Relaxed structures: TiTaSi4

In TiTaSi4, one Ti atom in 5 was replaced by Sc, Zr or Mo. All runs used one cell of 30 atoms, in which the atoms and the lattice relaxed.

TiTaSi4 (C2), relaxed in r2SCAN:
{"group": "C2", "cell": {"a": 3.534, "b": 13.74, "c": 3.574, "beta": 90.11}, "sites": [["Si", "2a", 0, 0.2531, 0], ["Si", "2a", 0, 0.5533, 0], ["Si", "2b", 0, 0.4372, 0.5], ["Si", "2b", 0, 0.7538, 0.5], ["Ta", "2b", 0, 0.1073, 0.5], ["Ti", "2a", 0, 0.8953, 0]]}

Sc substituting for Ti in TiTaSi4 (C2), 1 in 5, relaxed in r2SCAN:
30
Lattice="-3.583 -1.7724 6.9125 3.583 1.7724 6.9125 -3.5898 7.1035 0" pbc="T T T"
Ta -1.799 3.537 1.478
Si 0.007 0.012 3.471
Si -1.794 1.777 3.514
Si -3.594 3.541 3.471
Si 0 3.542 3.488
Si -1.787 5.324 3.476
Ti -3.607 1.781 5.454
Ti 0.02 1.772 5.454
Sc -3.588 5.328 5.517
Ti -0.016 5.311 5.453
Si -1.809 0.045 6.074
Si -5.408 3.518 6.079
Si -1.779 3.509 6.074
Si 1.789 3.549 6.051
Si -1.769 7.139 6.079
Si -3.588 0.014 7.654
Si 0.005 0.028 7.656
Si -3.592 3.525 7.656
Si 0.001 3.539 7.654
Si -0.005 7.101 7.676
Ta -1.794 1.777 8.407
Ta 1.795 1.788 8.391
Ta -5.379 5.337 8.38
Ta -1.798 5.32 8.38
Si -1.788 0.003 10.415
Si -0.004 1.784 10.4
Si -1.799 3.55 10.415
Si -3.588 5.328 10.401
Si -1.807 7.105 10.388
Ti 0.012 0.014 12.366

Sc substituting for Ti in TiTaSi4 (C2), 1 in 5, relaxed in PBEsol:
30
Lattice="-3.5782 -1.7684 6.8236 3.5782 1.7684 6.8236 -3.5853 7.088 0" pbc="T T T"
Ta -1.799 3.528 1.449
Si 0.007 0.012 3.435
Si -3.589 3.533 3.435
Si -0.001 3.534 3.448
Si -1.786 5.312 3.44
Si -1.791 1.773 3.475
Ti -3.6 1.776 5.403
Ti 0.018 1.769 5.403
Ti -0.017 5.3 5.401
Sc -3.584 5.317 5.459
Si 1.787 3.541 5.944
Si -1.803 0.042 5.961
Si -5.4 3.514 5.964
Si -1.779 3.504 5.961
Si -1.768 7.119 5.964
Si -3.581 0.015 7.568
Si 0.006 0.025 7.573
Si -3.589 3.52 7.573
Si -0.002 3.531 7.568
Si -0.006 7.085 7.588
Ta -1.791 1.773 8.288
Ta 1.795 1.786 8.272
Ta -5.374 5.327 8.265
Ta -1.793 5.307 8.265
Si -1.785 0.004 10.288
Si -0.003 1.779 10.272
Si -1.798 3.541 10.288
Si -3.584 5.317 10.272
Si -1.804 7.09 10.263
Ti 0.012 0.014 12.224

Zr substituting for Ti in TiTaSi4 (C2), 1 in 5, relaxed in r2SCAN:
30
Lattice="-3.5825 -1.7723 6.9504 3.5825 1.7723 6.9504 -3.5899 7.1043 0" pbc="T T T"
Ta -1.797 3.535 1.488
Si 0.004 0.028 3.471
Si -1.793 1.777 3.526
Si -3.591 3.526 3.471
Si -0.003 3.542 3.512
Si -1.774 5.323 3.473
Ti -3.601 1.784 5.473
Ti 0.014 1.77 5.473
Zr -3.588 5.329 5.516
Ti -0.029 5.312 5.478
Si -1.814 0.062 6.124
Si -5.417 3.502 6.131
Si -1.773 3.491 6.124
Si 1.789 3.549 6.073
Si -1.76 7.156 6.131
Si -3.591 0.012 7.69
Si 0.004 0.034 7.718
Si -3.591 3.52 7.718
Si 0.004 3.542 7.69
Si -0.006 7.101 7.733
Ta 1.793 1.791 8.438
Ta -5.373 5.34 8.437
Ta -1.803 5.318 8.437
Ta -1.793 1.777 8.464
Si -1.821 7.107 10.423
Si -1.783 0.001 10.473
Si -0.001 1.784 10.462
Si -1.804 3.553 10.473
Si -3.588 5.329 10.463
Ti 0.024 0.014 12.428

Zr substituting for Ti in TiTaSi4 (C2), 1 in 5, relaxed in PBEsol:
30
Lattice="-3.5773 -1.7696 6.8568 3.5773 1.7696 6.8568 -3.5861 7.0961 0" pbc="T T T"
Ta -1.795 3.528 1.456
Si 0.005 0.028 3.428
Si -3.587 3.522 3.428
Si -1.772 5.316 3.432
Si -1.791 1.775 3.487
Si -0.004 3.537 3.468
Ti -3.598 1.783 5.418
Ti 0.015 1.767 5.418
Ti -0.032 5.304 5.423
Zr -3.584 5.323 5.456
Si -1.811 0.063 6.006
Si -5.412 3.499 6.013
Si -1.771 3.487 6.006
Si 1.786 3.544 5.962
Si -1.757 7.147 6.013
Si -3.583 0.012 7.602
Si 0.005 0.033 7.629
Si -3.588 3.517 7.629
Si 0 3.538 7.602
Si -0.007 7.093 7.645
Ta -1.791 1.775 8.338
Ta 1.789 1.791 8.313
Ta -5.366 5.336 8.314
Ta -1.803 5.31 8.314
Si -1.779 0.002 10.341
Si -0.001 1.783 10.325
Si -1.803 3.548 10.341
Si -3.584 5.323 10.328
Si -1.819 7.099 10.289
Ti 0.026 0.016 12.279

Mo substituting for Ti in TiTaSi4 (C2), 1 in 5, relaxed in r2SCAN:
30
Lattice="-3.5644 -1.7639 6.9216 3.5644 1.7639 6.9216 -3.5617 7.0502 0" pbc="T T T"
Ta -1.773 3.53 1.498
Si 0.003 0.026 3.467
Si -1.781 1.762 3.505
Si -3.566 3.498 3.467
Si -0.002 3.531 3.525
Si -1.768 5.285 3.494
Mo -3.562 5.287 5.305
Ti -3.552 1.768 5.471
Ti -0.011 1.756 5.471
Ti 0.004 5.3 5.486
Si -1.772 -0.019 6.057
Si -5.327 3.539 6.065
Si -1.791 3.543 6.057
Si 1.783 3.526 6.057
Si -1.798 7.036 6.065
Si -3.559 -0.006 7.655
Si -3.558 3.533 7.675
Si -0.004 3.531 7.655
Si -3.566 7.042 7.675
Si 0.002 7.051 7.661
Ta -1.781 1.762 8.431
Ta 1.775 1.759 8.419
Ta -5.348 5.288 8.435
Ta -1.777 5.287 8.435
Si 0.004 1.757 10.447
Si -3.562 5.287 10.445
Si -1.793 7.054 10.416
Si -1.779 0.006 10.451
Si -1.783 3.518 10.451
Ti -3.564 7.039 12.407

Mo substituting for Ti in TiTaSi4 (C2), 1 in 5, relaxed in PBEsol:
30
Lattice="-3.5599 -1.7612 6.836 3.5599 1.7612 6.836 -3.5595 7.0439 0" pbc="T T T"
Ta -1.768 3.526 1.469
Si 0.004 0.024 3.425
Si -3.564 3.498 3.425
Si -1.78 1.761 3.472
Si -0.001 3.525 3.483
Si -1.765 5.28 3.458
Mo -3.56 5.283 5.269
Ti -3.552 1.767 5.419
Ti -0.008 1.755 5.419
Ti 0.004 5.292 5.433
Si -1.773 -0.013 5.952
Si -5.326 3.532 5.962
Si -1.786 3.535 5.952
Si 1.78 3.522 5.952
Si -1.793 7.033 5.962
Si -3.556 -0.008 7.576
Si -3.554 3.527 7.593
Si -0.004 3.53 7.576
Si -3.565 7.038 7.593
Si 0 7.044 7.584
Ta -1.78 1.761 8.312
Ta 1.769 1.757 8.305
Ta -5.336 5.283 8.316
Ta -1.784 5.282 8.316
Si -1.775 0.006 10.327
Si 0.002 1.759 10.319
Si -1.784 3.516 10.327
Si -3.56 5.283 10.321
Si -1.794 7.046 10.294
Ti -3.563 7.035 12.269
